Relaxed structures: Sn3SiS8

In Sn3SiS8, every Sn atom was replaced by Ti, Ge or Pb. Each began in the structure of Sn3SiS8, and the atoms and the lattice relaxed within its symmetry.

Pb3SiS8 (R-3m), held on the lattice of Sn3SiS8, relaxed in LDA (VASP):
{"group": "R-3m", "cell": {"a": 7.262, "c": 16.756}, "sites": [["Pb", "9e", 0, 0.5, 0], ["S", "6c", 0, 0, 0.2387], ["S", "18h", 0.0145, 0.5073, 0.235], ["Si", "3b", 0, 0, 0.5]]}
